Trigonal Hg2Pb4SeTe5 from first principles

Hg2Pb4SeTe5 was derived from Cd2Zn4SeTe5 (P3m1; itself made from ZnTe by substitution) by replacing Cd by Hg, then replacing Zn by Pb.

We optimised the atoms and lattice with plane-wave PBEsol in VASP, keeping the symmetry. For comparison we relaxed it with the hybrid HSE06 (VASP) and the machine-learned potential PET-OMAD-S+D3(BJ).

Computing times, on virtual CPUs of a shared AMD EPYC server
Method | k-points | One run
PBEsol (VASP) | 6×6×1 | 2.8 min on 1 CPU
r2SCAN (VASP) | 6×6×1 | 3.8 min on 6 CPUs
HSEsol (VASP) | 4×4×1 | 4.4 min on 16 CPUs
HSE06 (VASP) | 4×4×1 | 6.3 min on 16 CPUs
PET-OMAD-S+D3(BJ) | n/a | under 1 s on 1 CPU
One run is the wall time to compute the 12-atom cell from scratch, at fixed geometry with those k-points, plus any analysis of its bands, orbitals and charges, which differs between methods. Semilocal runs correct the energies, forces and stresses of HSE06 (VASP) for a coarse k-mesh, and a single run's time leaves them out.

An atom moved by 1.2 Å as the cell relaxed, so its bonds may not be those that it was built with. A machine-learned potential finds that this structure, once disturbed, distorts and gains at least 87 meV per atom. Spin-orbit coupling is left out of the properties listed below, though the crystal holds Hg, Pb and Te. The HSE06 k-mesh is coarse, which can put its gap about 0.1 eV off.

Trigonal, P3m1 (No. 156), with a = 4.572 Å, c = 26.581 Å
Pb 1c (2/3, 1/3, 0.0668), 1a (0, 0, 0.2309), 1b (1/3, 2/3, 0.4142), 1c (2/3, 1/3, 0.5979)
Se 1a (0, 0, 0.1130)
Hg 1a (0, 0, 0.7648), 1b (1/3, 2/3, 0.9060)
Te 1b (1/3, 2/3, 0.2896), 1c (2/3, 1/3, 0.4726), 1a (0, 0, 0.6553), 1b (1/3, 2/3, 0.7978), 1c (2/3, 1/3, 0.9411)

Property | Method and value
Band gap (eV) | PBEsol gives 0.03, HSE06 gives 0.56
Formation energy (eV/atom) | PBEsol gives −0.148, HSE06 gives −0.291, PET-OMAD-S+D3(BJ) gives −0.040
Volume per atom (Å³) | PBEsol gives 40.10, HSE06 gives 41.61, PET-OMAD-S+D3(BJ) gives 38.81
Highest TO phonon at Γ (cm⁻¹) | PBEsol gives 134, PET-OMAD-S+D3(BJ) gives 146

At 0 K, PBEsol finds a vibration that is very soft or unstable.